Relaxed structures: Ti5AlI2

A uniaxial stress strained Ti5AlI2 along [001]. Positive strain is tensile. Indices refer to the conventional cell of the ordered crystal (I4/mmm). The atoms and the rest of the lattice relaxed, so that the only stress is the imposed one.

Ti5AlI2 (I4/mmm), -1% uniaxial strain along [001], relaxed in PBE+D3(BJ) (VASP):
{"group": "I4/mmm", "cell": {"a": 3.918, "c": 21.792}, "sites": [["Al", "2b", 0, 0, 0.5], ["I", "4e", 0, 0, 0.1883], ["Ti", "2a", 0, 0, 0], ["Ti", "8g", 0, 0.5, 0.0923]]}

Ti5AlI2 (I4/mmm), -2% uniaxial strain along [001], relaxed in PBE+D3(BJ) (VASP):
{"group": "I4/mmm", "cell": {"a": 3.925, "c": 21.572}, "sites": [["Al", "2b", 0, 0, 0.5], ["I", "4e", 0, 0, 0.1893], ["Ti", "2a", 0, 0, 0], ["Ti", "8g", 0, 0.5, 0.0928]]}

Ti5AlI2 (I4/mmm), -3% uniaxial strain along [001], relaxed in PBE+D3(BJ) (VASP):
{"group": "I4/mmm", "cell": {"a": 3.932, "c": 21.352}, "sites": [["Al", "2b", 0, 0, 0.5], ["I", "4e", 0, 0, 0.1903], ["Ti", "2a", 0, 0, 0], ["Ti", "8g", 0, 0.5, 0.0933]]}

Ti5AlI2 (I4/mmm), -3% uniaxial strain along [001], other dimensions held, relaxed in PBE+D3(BJ) (VASP):
{"group": "I4/mmm", "cell": {"a": 3.912, "c": 21.352}, "sites": [["Al", "2b", 0, 0, 0.5], ["I", "4e", 0, 0, 0.1908], ["Ti", "2a", 0, 0, 0], ["Ti", "8g", 0, 0.5, 0.0937]]}
